Relaxed structures: Sc5S6

In Sc5S6, one Sc atom in 15 (site 3 of 3) was replaced by Y, Mo or In. All runs used one cell of 33 atoms, in which the atoms and the lattice relaxed.

Sc5S6 (C2/m), relaxed in GAM (VASP):
{"group": "C2/m", "cell": {"a": 6.406, "b": 11.084, "c": 6.403, "beta": 109.58}, "sites": [["S", "4i", 0.2487, 0, 0.7487], ["S", "8j", 0.2483, 0.1679, 0.2483], ["Sc", "2a", 0, 0, 0], ["Sc", "4g", 0, 0.3356, 0], ["Sc", "4h", 0, 0.1653, 0.5]]}

Sc5S6 (C2/m), relaxed in r2SCAN+rVV10 (our DFT code):
{"group": "C2/m", "cell": {"a": 6.334, "b": 10.963, "c": 6.332, "beta": 109.55}, "sites": [["S", "4i", 0.2495, 0.5, 0.2535], ["S", "8j", 0.2498, 0.1667, 0.2494], ["Sc", "2a", 0, 0, 0], ["Sc", "4g", 0, 0.3366, 0], ["Sc", "4h", 0, 0.1655, 0.5]]}

Sc5S6 (C2/m), relaxed in HSE06 (our DFT code):
{"group": "C2/m", "cell": {"a": 6.334, "b": 10.955, "c": 6.329, "beta": 109.58}, "sites": [["S", "4i", 0.2498, 0.5, 0.2533], ["S", "8j", 0.2495, 0.167, 0.2491], ["Sc", "2a", 0, 0, 0], ["Sc", "4g", 0, 0.3367, 0], ["Sc", "4h", 0, 0.1651, 0.5]]}

Y substituting for Sc (site 3 of 3) in Sc5S6 (C2/m), 1 in 15, relaxed in r2SCAN (our DFT code):
33
Lattice="1.0609 -5.5225 6.0317 1.0609 5.5225 6.0317 -8.5156 0 6.0395" pbc="T T T"
Sc -1.093 -1.812 3.012
Sc -1.069 1.826 3.017
S -3.194 -1.846 4.537
S -0.012 -0.005 4.501
S -3.187 1.856 4.545
S -0.001 3.667 4.526
S -0.058 -3.666 4.554
Sc -5.304 -1.809 6.044
Sc 1.041 -1.809 6.025
Sc -2.131 0 6.034
Sc 1.046 1.79 6.007
Sc -5.308 1.79 6.062
S -4.204 -3.666 7.514
S -1.069 -1.846 7.532
S -1.075 1.856 7.523
S -4.261 3.667 7.542
S -1.079 -5.516 7.553
S -4.251 -0.005 7.568
Y -6.389 -3.681 9.054
Sc -3.17 -1.812 9.056
Sc -3.193 1.826 9.052
Sc -6.389 3.669 9.054
S -2.123 0.007 10.547
S -5.276 -1.817 10.625
S -5.312 1.848 10.578
S -5.312 5.474 10.592
Sc -1.07 -1.798 12.066
Sc -4.235 0.011 12.075
Sc 2.095 0.011 12.057
Sc -1.07 1.812 12.066
S -6.405 -0.049 13.547
S -6.441 3.706 13.515
S -6.405 -3.675 13.561

Y substituting for Sc (site 3 of 3) in Sc5S6 (C2/m), 1 in 15, relaxed in PBEsol (our DFT code):
33
Lattice="1.0451 -5.4488 5.9542 1.0451 5.4488 5.9542 -8.4007 0 5.9642" pbc="T T T"
Sc -1.077 -1.79 2.971
Sc -1.056 1.802 2.976
S 0.007 -0.005 4.433
S -3.164 -1.801 4.466
S -3.155 1.812 4.475
Sc 1.027 -1.804 5.942
Sc 1.032 1.779 5.933
Sc -5.234 -1.804 5.973
Sc -2.104 -0.001 5.958
Sc -5.24 1.779 5.982
S -4.132 -3.637 7.437
S -1.044 -1.801 7.449
S -7.355 1.804 7.448
S -1.052 1.812 7.44
S -1.086 -5.442 7.466
S -4.214 -0.005 7.482
S -4.194 3.636 7.459
Y -6.304 -3.633 8.94
Sc -3.13 -1.79 8.944
Sc -3.151 1.802 8.939
Sc -6.304 3.623 8.94
S 1.032 -1.813 10.41
S -2.076 0.007 10.403
S -5.253 1.804 10.431
S 0.97 1.812 10.432
S -5.216 -1.77 10.479
S -5.22 5.397 10.45
Sc -1.058 -1.787 11.912
Sc -4.179 0.015 11.926
Sc 2.062 0.015 11.897
Sc -1.058 1.803 11.912
S -6.343 -0.052 13.383
S -6.347 3.679 13.354

Y substituting for Sc (site 3 of 3) in Sc5S6 (C2/m), 1 in 15, relaxed in GAM (VASP):
33
Lattice="1.0674 -5.5637 6.0766 1.0674 5.5637 6.0766 -8.5802 0 6.0867" pbc="T T T"
Sc -1.107 -1.822 3.045
Sc -1.078 1.839 3.044
S -0.02 -0.007 4.542
S -0.048 -3.688 4.596
S -3.215 -1.863 4.572
S -3.21 1.877 4.581
S 0.002 3.693 4.563
Sc 1.042 1.813 6.042
Sc 1.042 -5.556 6.085
Sc -5.34 -1.832 6.076
Sc 1.043 -1.832 6.084
Sc -2.148 0.002 6.08
Sc -5.339 1.813 6.118
S -1.08 -5.558 7.605
S -4.249 -3.688 7.564
S -1.082 -1.863 7.588
S -4.277 -0.007 7.618
S -1.087 1.877 7.579
S -4.299 3.693 7.597
Sc -3.19 -1.822 9.114
Sc -3.219 1.839 9.116
Sc -6.439 3.694 9.123
S -2.15 0.006 10.632
S -5.315 -1.849 10.706
S -5.352 1.87 10.656
S -5.368 5.52 10.682
Sc -1.081 -1.829 12.157
Sc -4.272 0.008 12.152
Sc -1.081 1.843 12.157
S -6.441 -0.044 13.641
S -6.495 3.715 13.617
S -6.457 -3.694 13.667
Y -5.371 1.852 15.2

Y substituting for Sc (site 3 of 3) in Sc5S6 (C2/m), 1 in 15, relaxed in r2SCAN+rVV10 (our DFT code):
33
Lattice="1.0569 -5.502 6.0094 1.0569 5.502 6.0094 -8.4827 0 6.0171" pbc="T T T"
Sc -1.088 -1.807 3
Sc -1.065 1.82 3.005
S -3.186 -1.831 4.515
S -0.004 -0.005 4.48
S -3.179 1.841 4.524
S -0.005 3.661 4.505
Sc -5.284 -1.808 6.023
Sc 1.038 -1.808 6.001
Sc -2.123 0 6.012
Sc -5.289 1.787 6.038
Sc 1.043 1.787 5.986
S -1.082 -5.495 7.529
S -4.182 -3.66 7.493
S -1.06 -1.831 7.508
S -4.242 -0.005 7.544
S -1.067 1.841 7.5
S -4.24 3.661 7.519
Y -6.364 -3.668 9.02
Sc -3.158 -1.807 9.024
Sc -3.181 1.82 9.019
Sc -6.364 3.656 9.02
S -2.107 0.007 10.504
S -5.296 1.834 10.535
S 0.994 1.842 10.541
S -5.283 5.452 10.549
S -5.259 -1.802 10.581
Sc -1.066 -1.796 12.021
Sc -4.218 0.012 12.032
Sc 2.086 0.012 12.01
Sc -1.066 1.81 12.021
S -6.376 -3.668 13.516
S -6.388 -0.05 13.501
S -6.412 3.7 13.469

Y substituting for Sc (site 3 of 3) in Sc5S6 (C2/m), 1 in 15, relaxed in HSE06 (our DFT code):
33
Lattice="1.0557 -5.4982 6.0051 1.0557 5.4982 6.0051 -8.4841 0 6.0148" pbc="T T T"
Sc -1.085 -1.802 3.001
Sc -1.065 1.814 3.004
S -3.186 -1.833 4.514
S -0.007 -0.005 4.478
S -3.178 1.844 4.523
S -0.005 3.654 4.504
Sc -5.286 -1.805 6.022
Sc 1.038 -1.805 5.995
Sc -2.124 -0.002 6.008
Sc -5.291 1.783 6.034
Sc 1.042 1.783 5.983
S -1.081 -5.492 7.524
S -4.184 -3.655 7.486
S -1.063 -1.833 7.503
S -4.242 -0.004 7.539
S -1.07 1.844 7.493
S -4.244 3.654 7.512
Sc -3.163 -1.802 9.016
Sc -3.183 1.814 9.012
Sc -6.366 3.659 9.016
S -2.112 0.006 10.498
S -5.297 1.836 10.53
S 0.992 1.843 10.536
S -5.287 5.447 10.545
S -5.259 -1.802 10.578
Sc -1.069 -1.793 12.013
Sc -4.222 0.014 12.026
Sc 2.085 0.014 12.001
Sc -1.069 1.809 12.013
S -6.38 -3.662 13.507
S -6.39 -0.051 13.492
S -6.418 3.696 13.458
Y -5.311 1.831 15.021

Mo substituting for Sc (site 3 of 3) in Sc5S6 (C2/m), 1 in 15, relaxed in r2SCAN (our DFT code):
33
Lattice="1.066 -5.5021 5.9249 1.0567 5.5082 5.9321 -8.46 0.0111 5.926" pbc="T T T"
S -2.09 -0.003 1.486
Sc -1.066 -1.808 2.95
S 0.006 0.012 4.442
S -3.173 -1.842 4.477
S 0.007 3.659 4.47
Sc -5.318 -1.768 5.935
Sc -2.129 0.011 5.942
Sc 1.055 1.805 5.961
S -1.063 -1.823 7.411
S -4.256 0.035 7.428
S -1.076 1.85 7.413
S -4.26 3.642 7.387
Sc -0.023 -3.68 8.878
Sc -3.195 -1.837 8.907
Sc -3.18 1.851 8.92
Mo -6.325 -3.678 9.214
S -5.237 5.477 10.333
S -2.119 -3.651 10.376
S -5.309 -1.76 10.356
S -2.138 0.014 10.37
S 1.017 1.835 10.354
S -5.302 1.861 10.4
Sc -7.357 -5.415 11.745
Sc -4.316 -3.671 11.735
Sc -7.405 -1.844 11.77
Sc -1.054 -1.77 11.872
Sc -4.272 -0.011 11.877
Sc -1.028 1.791 11.889
S -6.35 -3.638 13.32
S -6.34 0.066 13.428
S -3.26 1.867 13.373
S -6.33 3.63 13.389
Sc -5.289 -1.794 14.816

Mo substituting for Sc (site 3 of 3) in Sc5S6 (C2/m), 1 in 15, relaxed in PBEsol (our DFT code):
33
Lattice="1.0478 -5.4233 5.8516 1.0411 5.4281 5.8572 -8.3388 0.0082 5.8543" pbc="T T T"
S -2.081 -0.011 1.488
Sc -1.037 -1.794 2.926
Sc -1.067 1.796 2.926
S -3.134 -1.801 4.407
S 0.029 0.007 4.377
Sc 1.028 -1.832 5.798
Sc -5.242 -1.748 5.844
Sc -2.057 -3.652 5.886
Sc -2.097 0.009 5.867
Sc 1.031 1.794 5.873
S -1.042 -1.779 7.34
S -4.219 0.033 7.345
S -7.296 1.816 7.325
S -1.045 1.799 7.337
S -7.254 -1.847 7.387
Sc -3.164 -1.815 8.794
Sc -3.133 1.819 8.803
Mo -6.239 -3.624 9.049
S -2.107 -3.622 10.235
S 1.038 -1.787 10.249
S -5.266 -1.726 10.208
S -2.086 0.008 10.23
S -5.24 1.814 10.248
S 1.006 1.775 10.218
S -5.144 5.418 10.189
Sc -7.251 -5.36 11.633
Sc -4.25 -3.603 11.609
Sc -1.04 -1.767 11.723
Sc -4.217 -0.02 11.714
S -3.14 -1.81 13.163
S -3.224 1.814 13.215
S -6.27 0.085 13.274
Sc -5.221 -1.757 14.636

Mo substituting for Sc (site 3 of 3) in Sc5S6 (C2/m), 1 in 15, relaxed in GAM (VASP):
33
Lattice="1.0752 -5.5562 5.9739 1.0655 5.5594 5.9786 -8.5471 0.01 5.9764" pbc="T T T"
Sc -1.098 -1.798 2.956
S -3.211 -1.859 4.516
S -0.012 0.006 4.496
S 0.026 3.666 4.524
Sc -2.127 -3.732 6.017
Sc -5.354 -1.817 6.032
Sc -2.156 -0.001 5.989
Sc 1.077 1.814 6.027
S -1.022 -5.545 7.444
S -4.316 3.651 7.432
S -4.347 -3.661 7.512
S -1.064 -1.854 7.456
S -4.275 0.035 7.475
S -1.108 1.885 7.46
Sc -0.034 -3.713 8.945
Sc -3.179 -1.838 8.976
Sc -3.222 1.861 9.005
Mo -6.419 -3.704 9.474
S -5.338 -1.757 10.42
S 0.965 1.849 10.397
S -5.304 5.5 10.432
S -2.136 -3.678 10.461
S -2.169 0.018 10.468
S -5.351 1.891 10.506
Sc -7.426 -5.39 11.789
Sc -4.425 -3.692 11.793
Sc -7.443 -1.958 11.791
Sc -1.082 -1.792 11.96
Sc -4.301 -0.003 11.993
S -6.423 -3.678 13.442
S -6.371 0.048 13.529
S -6.421 3.645 13.494
Sc -5.345 -1.833 14.915

Mo substituting for Sc (site 3 of 3) in Sc5S6 (C2/m), 1 in 15, relaxed in r2SCAN+rVV10 (our DFT code):
33
Lattice="1.0608 -5.481 5.9044 1.0526 5.4868 5.9113 -8.4281 0.0101 5.9063" pbc="T T T"
S -2.09 -0.005 1.488
Sc -1.057 -1.806 2.944
S 0.014 0.011 4.423
S 0.001 3.654 4.449
S -3.164 -1.828 4.456
Sc -5.296 -1.765 5.912
Sc -2.121 0.011 5.921
Sc 1.05 1.803 5.94
S -7.352 -1.863 7.437
S -1.056 -1.809 7.392
S -4.249 0.035 7.406
S -1.067 1.835 7.393
Sc -0.022 -3.665 8.849
Sc -3.187 -1.829 8.875
Sc -3.168 1.842 8.888
Mo -6.306 -3.663 9.167
S -2.117 -3.644 10.336
S -5.297 -1.747 10.315
S -2.124 0.012 10.331
S 1.009 1.817 10.317
S -5.21 5.458 10.292
S -5.287 1.847 10.358
Sc -7.329 -5.402 11.713
Sc -4.298 -3.653 11.699
Sc -7.379 -1.839 11.737
Sc -1.051 -1.769 11.83
Sc -4.258 -0.011 11.835
Sc -1.028 1.788 11.848
S -6.322 -3.633 13.281
S -3.179 -1.846 13.271
S -3.244 1.85 13.33
S -6.327 0.065 13.384
Sc -5.272 -1.785 14.766

Mo substituting for Sc (site 3 of 3) in Sc5S6 (C2/m), 1 in 15, relaxed in HSE06 (our DFT code):
33
Lattice="1.0621 -5.4866 5.8908 1.0507 5.4999 5.9051 -8.439 0.0164 5.8987" pbc="T T T"
S -2.078 -0.001 1.468
S 0.012 0.017 4.419
S 0.006 3.647 4.445
S -3.172 -1.829 4.456
Sc -5.301 -1.768 5.919
Sc -2.127 0.017 5.913
Sc 1.052 1.81 5.942
S -4.254 3.628 7.348
S -4.308 -3.625 7.422
S -7.372 -1.867 7.428
S -1.053 -1.806 7.37
S -4.253 0.046 7.394
S -1.078 1.848 7.38
Sc -0.043 -3.675 8.819
Sc -0.032 3.713 8.825
Sc -3.167 -1.817 8.867
Sc -3.176 1.856 8.885
Mo -6.313 -3.669 9.211
S -2.116 -3.638 10.32
S -5.291 -1.728 10.295
S -2.136 0.026 10.318
S 0.988 1.842 10.295
S -5.214 5.45 10.282
S -5.293 1.863 10.358
Sc -7.329 -5.381 11.65
Sc -4.321 -3.65 11.643
Sc -7.378 -1.853 11.686
Sc -1.058 -1.75 11.818
Sc -4.264 -0.001 11.833
Sc -1.034 1.791 11.841
S -6.335 -3.629 13.254
S -6.33 0.071 13.375
Sc -5.268 -1.789 14.733

In substituting for Sc (site 3 of 3) in Sc5S6 (C2/m), 1 in 15, relaxed in r2SCAN (our DFT code):
33
Lattice="1.0695 -5.5305 6.084 1.0695 5.5305 6.084 -8.5417 0 6.0845" pbc="T T T"
Sc -1.083 1.831 3.041
S -0.012 -0.018 4.53
S -0.062 -3.64 4.625
S -3.198 -1.845 4.571
S -3.194 1.856 4.592
Sc 1.028 1.797 6.03
Sc -5.288 -1.826 6.086
Sc 1.019 -1.826 6.082
Sc -2.134 -0.008 6.084
Sc -5.297 1.797 6.138
S -4.207 -3.64 7.543
S -1.079 -5.523 7.612
S -1.07 -1.845 7.598
S -4.256 -0.018 7.638
S -1.075 1.856 7.576
S -4.265 3.673 7.621
In -6.405 -3.649 9.126
Sc -3.139 -1.811 9.141
Sc -3.185 1.831 9.128
Sc -6.405 3.648 9.126
Sc -0.06 3.719 9.111
S 1.066 -1.857 10.632
S -2.12 0.007 10.64
S -5.316 1.857 10.667
S -5.366 5.474 10.73
S -5.229 -1.846 10.764
Sc -1.065 -1.801 12.168
Sc -4.219 0.017 12.179
Sc 2.089 0.017 12.157
Sc -1.065 1.816 12.168
S -6.375 -0.057 13.607
S -6.512 3.684 13.573
S -6.424 -3.673 13.67

In substituting for Sc (site 3 of 3) in Sc5S6 (C2/m), 1 in 15, relaxed in PBEsol (our DFT code):
33
Lattice="1.0521 -5.4507 6.0051 1.0521 5.4507 6.0051 -8.4148 0 6.0077" pbc="T T T"
Sc -1.066 1.804 3.01
S -0.054 -3.607 4.544
S -3.164 -1.8 4.498
S 0.008 -0.023 4.46
S -3.161 1.809 4.522
S -6.336 -0.037 4.573
Sc 1.008 1.78 5.941
Sc -5.211 -1.809 6.002
Sc 1.004 -1.809 6.009
Sc -2.104 -0.009 6.006
Sc -5.215 1.78 6.071
S -1.096 -5.44 7.531
S -4.153 -3.607 7.468
S -1.043 -1.8 7.514
S -7.372 1.811 7.507
S -1.046 1.809 7.49
S -4.192 3.647 7.535
S -4.215 -0.023 7.552
In -6.311 -3.603 9.01
Sc -3.092 -1.782 9.025
Sc -3.141 1.804 9.002
Sc -6.311 3.596 9.01
Sc -0.063 3.668 8.992
S 1.037 -1.804 10.482
S -2.059 0.01 10.486
S -5.25 1.811 10.512
S -5.177 -1.821 10.605
Sc -1.052 -1.788 12.011
Sc -4.147 0.017 12.007
Sc 2.044 0.017 12.015
Sc -1.052 1.805 12.011
S -6.286 -0.037 13.446
S -6.393 3.63 13.42

In substituting for Sc (site 3 of 3) in Sc5S6 (C2/m), 1 in 15, relaxed in GAM (VASP):
33
Lattice="1.0774 -5.588 6.1546 1.0774 5.588 6.1546 -8.6497 0 6.1628" pbc="T T T"
Sc -1.105 1.851 3.083
S -3.232 -1.867 4.624
S -0.034 -0.016 4.594
S -3.229 1.884 4.648
S 0 3.695 4.6
S -0.093 -3.658 4.717
Sc -5.323 -1.849 6.149
Sc 1.007 1.826 6.104
Sc 0.993 -1.849 6.165
Sc -2.165 -0.001 6.157
Sc -5.337 1.826 6.21
S -4.237 -3.658 7.598
S -1.084 -5.582 7.69
S -1.098 -1.867 7.691
S -4.295 -0.016 7.721
S -1.101 1.884 7.666
S -4.329 3.695 7.714
In -6.49 -3.69 9.239
Sc -3.173 -1.82 9.248
Sc -3.225 1.851 9.232
Sc -6.49 3.68 9.239
Sc -0.08 3.768 9.222
S -2.169 0.006 10.779
S -5.38 1.9 10.808
S -5.249 -1.866 10.927
S -5.451 5.493 10.917
Sc -1.088 -1.842 12.312
Sc -4.277 0.013 12.317
Sc 2.102 0.013 12.307
Sc -1.088 1.848 12.312
S -6.451 -0.095 13.715
S -6.653 3.722 13.705
S -6.522 -3.688 13.824

In substituting for Sc (site 3 of 3) in Sc5S6 (C2/m), 1 in 15, relaxed in r2SCAN+rVV10 (our DFT code):
33
Lattice="1.0643 -5.5056 6.0571 1.0643 5.5056 6.0571 -8.5003 0 6.0575" pbc="T T T"
Sc -1.076 1.823 3.03
S -3.187 -1.831 4.545
S -0.002 -0.019 4.505
S -0.054 -3.633 4.594
S -3.185 1.839 4.567
Sc 1.024 1.792 6
Sc -5.264 -1.82 6.057
Sc 1.016 -1.82 6.058
Sc -2.124 -0.008 6.057
Sc -5.272 1.792 6.115
S -4.194 -3.633 7.521
S -1.063 1.839 7.548
S -1.084 -5.498 7.585
S -1.06 -1.831 7.569
S -4.246 -0.019 7.609
S -4.24 3.669 7.59
In -6.374 -3.636 9.086
Sc -3.126 -1.804 9.1
Sc -3.172 1.823 9.084
Sc -6.374 3.634 9.086
Sc -0.057 3.702 9.072
S 1.057 -1.837 10.581
S -2.1 0.008 10.587
S -5.296 1.841 10.612
S -5.219 -1.84 10.703
S -5.336 5.461 10.671
Sc -1.06 -1.797 12.114
Sc -4.198 0.017 12.119
Sc 2.079 0.017 12.11
Sc -1.06 1.812 12.114
S -6.465 3.666 13.526
S -6.388 -3.664 13.617
S -6.348 -0.045 13.558

In substituting for Sc (site 3 of 3) in Sc5S6 (C2/m), 1 in 15, relaxed in HSE06 (our DFT code):
33
Lattice="1.0672 -5.5174 6.0718 1.0672 5.5174 6.0718 -8.5345 0 6.0741" pbc="T T T"
S -0.012 -0.017 4.514
S -0.008 3.655 4.53
S -0.1 -3.631 4.617
S -3.203 -1.831 4.563
S -3.19 1.849 4.584
Sc 1.019 1.792 6.025
Sc -5.28 -1.832 6.091
Sc 1.013 -1.832 6.054
Sc -2.133 -0.007 6.073
Sc -5.286 1.792 6.121
S -4.167 -3.631 7.528
S -1.082 -5.509 7.594
S -1.064 -1.831 7.582
S -4.254 -0.017 7.632
S -1.077 1.849 7.561
S -4.259 3.655 7.615
Sc -0.026 -3.694 9.092
In -6.401 -3.627 9.11
Sc -3.127 -1.804 9.131
Sc -3.173 1.823 9.125
Sc -6.401 3.638 9.11
Sc -0.072 3.713 9.085
S -2.118 0.008 10.622
S -5.313 1.85 10.656
S -5.352 5.431 10.728
S -5.194 -1.817 10.771
Sc -1.066 -1.793 12.144
Sc 2.072 0.027 12.111
Sc -1.066 1.816 12.144
Sc -4.204 0.027 12.178
S -6.54 3.7 13.519
S -6.422 -3.667 13.634
S -6.382 -0.086 13.563
